Relaxed structures: VMn2Sn

In VMn2Sn, every Mn atom was replaced by Cr, Fe, Cu or Re. Each began in the structure of VMn2Sn, and the atoms and the lattice relaxed within its symmetry.

VRe2Sn (Ama2), held on the lattice of VMn2Sn, relaxed in PBE (VASP):
{"group": "Ama2", "cell": {"a": 4.39, "b": 9.731, "c": 5.485}, "sites": [["Re", "4b", 0.25, 0.0893, 0.2314], ["Re", "4b", 0.25, 0.3369, 0.4934], ["Sn", "4b", 0.25, 0.3415, 0.0001], ["V", "4b", 0.25, 0.077, 0.7751]]}
